Relaxed structures: La3V2N6

Films of La3V2N6 with (101) faces were cut to different thicknesses. Each has the bulk's composition, and bare surfaces. The in-plane lattice was held at the bulk's, and all atoms relaxed.

The (101) surface of La3V2N6 (I4/mmm), 3.8 Å film, relaxed in r2SCAN:
11
Lattice="3.9022 0 0 -1.9511 10.1899 0 0 0 16.1375" pbc="T T F"
N 0 1.284 6.57
V 1.951 1.639 6.898
N 1.951 3.373 7.36
La 1.951 5.793 7.396
N 0 7.778 7.613
La 1.951 9.442 8.069
N 1.951 0.916 8.525
La 0 2.901 8.741
N 0 5.321 8.778
V 0 7.055 9.239
N 1.951 7.41 9.567

The (101) surface of La3V2N6 (I4/mmm), 3.8 Å film, relaxed in PBEsol:
11
Lattice="3.8666 0 0 -1.9333 10.0925 0 0 0 16.1375" pbc="T T F"
N 0 1.275 6.575
V 1.933 1.618 6.889
N 1.933 3.348 7.364
La 1.933 5.747 7.405
N 0 7.706 7.614
La 1.933 9.352 8.069
N 1.933 0.905 8.524
La 0 2.864 8.732
N 0 5.263 8.774
V 0 6.993 9.248
N 1.933 7.336 9.562

The (101) surface of La3V2N6 (I4/mmm), 7.6 Å film, relaxed in r2SCAN:
22
Lattice="3.9022 0 0 -1.9511 10.1899 0 0 0 19.9326" pbc="T T F"
N 0 1.365 6.37
V 1.951 1.737 6.694
N 1.951 3.411 7.229
La 1.951 5.828 7.527
N 0 7.63 7.683
La 1.951 9.559 8.026
N 1.951 0.887 8.261
La 0 2.793 8.813
N 0 5.281 9.185
V 0 7.174 9.412
N 1.951 7.373 9.654
N 0 0.573 10.278
V 1.951 0.772 10.52
N 1.951 2.665 10.748
La 1.951 5.153 11.12
N 0 7.059 11.671
La 1.951 8.577 11.906
N 1.951 0.316 12.25
La 0 2.118 12.406
N 0 4.535 12.703
V 0 6.209 13.239
N 1.951 6.581 13.563

The (101) surface of La3V2N6 (I4/mmm), 7.6 Å film, relaxed in PBEsol:
22
Lattice="3.8666 0 0 -1.9333 10.0925 0 0 0 19.9326" pbc="T T F"
N 0 1.362 6.424
V 1.933 1.729 6.72
N 1.933 3.401 7.252
La 1.933 5.876 7.526
N 0 7.514 7.678
La 1.933 9.436 8.052
N 1.933 0.887 8.329
La 0 2.778 8.793
N 0 5.246 9.266
V 0 7.061 9.515
N 1.933 7.353 9.645
N 0 0.517 10.287
V 1.933 0.81 10.417
N 1.933 2.624 10.667
La 1.933 5.092 11.14
N 0 6.983 11.604
La 1.933 8.526 11.881
N 1.933 0.356 12.255
La 0 1.994 12.406
N 0 4.469 12.681
V 0 6.141 13.213
N 1.933 6.508 13.509

The (101) surface of La3V2N6 (I4/mmm), 11.4 Å film, relaxed in r2SCAN:
33
Lattice="3.9022 0 0 -1.9511 10.1899 0 0 0 23.7278" pbc="T T F"
N 0 1.344 6.384
V 1.951 1.733 6.692
N 1.951 3.395 7.205
La 1.951 5.968 7.461
N 0 7.533 7.633
La 1.951 9.509 7.991
N 1.951 0.882 8.304
La 0 2.802 8.765
N 0 5.256 9.305
V 0 7.04 9.551
N 1.951 7.349 9.587
N 0 0.536 10.224
V 1.951 0.872 10.371
N 1.951 2.629 10.691
La 1.951 5.216 11.192
N 0 7.005 11.556
La 1.951 8.694 11.864
N 1.951 0.193 12.172
La 0 1.982 12.536
N 0 4.569 13.037
V 0 6.326 13.357
N 1.951 6.663 13.504
N 1.951 10.039 14.141
V 1.951 0.158 14.177
N 1.951 1.942 14.423
La 1.951 4.396 14.963
N 0 6.316 15.423
La 1.951 7.879 15.736
N 0 9.855 16.095
La 0 1.23 16.267
N 0 3.804 16.523
V 0 5.466 17.036
N 1.951 5.854 17.344

The (101) surface of La3V2N6 (I4/mmm), 11.4 Å film, relaxed in PBEsol:
33
Lattice="3.8666 0 0 -1.9333 10.0925 0 0 0 23.7278" pbc="T T F"
N 0 1.344 6.428
V 1.933 1.722 6.727
N 1.933 3.384 7.255
La 1.933 5.902 7.516
N 0 7.493 7.673
La 1.933 9.414 8.026
N 1.933 0.88 8.343
La 0 2.777 8.798
N 0 5.214 9.314
V 0 7.002 9.574
N 1.933 7.302 9.611
N 0 0.523 10.24
V 1.933 0.853 10.371
N 1.933 2.61 10.704
La 1.933 5.168 11.198
N 0 6.95 11.557
La 1.933 8.611 11.864
N 1.933 0.179 12.171
La 0 1.961 12.53
N 0 4.519 13.024
V 0 6.276 13.357
N 1.933 6.607 13.487
N 1.933 9.919 14.117
V 1.933 0.127 14.154
N 1.933 1.915 14.414
La 1.933 4.352 14.93
N 0 6.249 15.385
La 1.933 7.807 15.702
N 0 9.728 16.055
La 0 1.228 16.212
N 0 3.745 16.473
V 0 5.407 17.001
N 1.933 5.785 17.3
